Relaxed structures: FeNiB2

In FeNiB2, one Fe atom in 6 was replaced by Cu or Ga. All runs used one cell of 24 atoms, in which the atoms and the lattice relaxed.

Cu substituting for Fe in FeNiB2 (Amm2), 1 in 6, spin-polarized, relaxed in PBE (Quantum ESPRESSO):
{"group": "Imm2", "cell": {"a": 5.982, "b": 8.806, "c": 7.358}, "sites": [["B", "2a", 0, 0, 0.6974], ["B", "2b", 0, 0.5, 0.1799], ["B", "4c", 0.2487, 0.5, 0.3227], ["B", "4d", 0, 0.1726, 0.1782], ["B", "4d", 0, 0.3346, 0.6772], ["B", "8e", 0.2475, 0.3288, 0.8168], ["Cu", "2a", 0, 0, 0.4028], ["Fe", "2b", 0, 0.5, 0.8882], ["Fe", "4d", 0, 0.17, 0.8951], ["Fe", "4d", 0, 0.3329, 0.3915], ["Ni", "4c", 0.2452, 0, 0.1084], ["Ni", "8e", 0.2475, 0.1627, 0.6045]]}

Ga substituting for Fe in FeNiB2 (Amm2), 1 in 6, spin-polarized, relaxed in PBE (Quantum ESPRESSO):
{"group": "Imm2", "cell": {"a": 5.985, "b": 8.93, "c": 7.365}, "sites": [["B", "2a", 0, 0, 0.6831], ["B", "2b", 0, 0.5, 0.2138], ["B", "4c", 0.2468, 0, 0.8276], ["B", "4d", 0, 0.1646, 0.1752], ["B", "4d", 0, 0.3213, 0.675], ["B", "8e", 0.2459, 0.1764, 0.3117], ["Fe", "2a", 0, 0, 0.3866], ["Fe", "4d", 0, 0.1662, 0.8924], ["Fe", "4d", 0, 0.3247, 0.3957], ["Ga", "2b", 0, 0.5, 0.9077], ["Ni", "4c", 0.2406, 0.5, 0.6101], ["Ni", "8e", 0.2457, 0.3423, 0.1025]]}
